Orthorhombic Cd5Y from first principles

Cd5Y was modelled from Mg5Y (Cmmm) by replacing Mg by Cd.

Method
VASP relaxed the cell in r2SCAN, with PBE PAW potentials (Y_sv, Cd), a 450 eV cutoff, Gaussian smearing of 0.1 eV. That geometry also served for vdW-DF2 (VASP). A copy was also relaxed with PBEsol (VASP) and the machine-learned potential PET-OMat-S.

Computing times, on virtual CPUs of a shared Intel Xeon server
Method | k-points | One run
r2SCAN (VASP) | 9×9×8 | not given
r2SCAN (GPAW) | 9×9×8 | 6 min on 8 CPUs
PBEsol (VASP) | 9×9×8 | not given
vdW-DF2 (VASP) | 9×9×8 | not given
PET-OMat-S | n/a | under 1 s on 1 CPU
One run is the wall time to compute the 6-atom cell from scratch, at fixed geometry with those k-points, plus any analysis of its bands, orbitals and charges, which differs between methods.

vdW-DF2 is the second nonlocal van der Waals functional, made for molecules. The density of states is a broadened average over interpolated bands, and can be 20% or more from the value at the Fermi level itself.

Properties
Method | Formation energy (eV/atom) | Volume per atom (Å³) | Bulk modulus (GPa) | Density of states within 0.4 eV of E_F (states/eV per atom)
r2SCAN | −0.213 | 22.78 | n/a | 0.42
PBEsol | −0.208 | 21.97 | n/a | 0.45
PET-OMat-S | −0.194 | 23.66 | 50 | n/a
vdW-DF2 | n/a | n/a | n/a | 0.49

It has no band gap in r2SCAN, and the states at the Fermi level are mainly Y d and Cd p.

Stability
At 0 K, PET-OMat-S finds it unstable, with imaginary vibration in a supercell of 48 atoms (down to 28i cm⁻¹).

Structure
The crystal is orthorhombic (Cmmm). Its primitive cell in extended XYZ format, in Å:
6
Lattice="2.2747 -6.4288 0 2.2747 6.4288 0 0 0 4.6737" pbc="T T T"
Cd 2.275 0 2.337
Cd 2.275 -2.264 0
Cd 2.275 2.264 0
Cd 2.275 -4.285 2.337
Cd 2.275 4.285 2.337
Y 0 0 0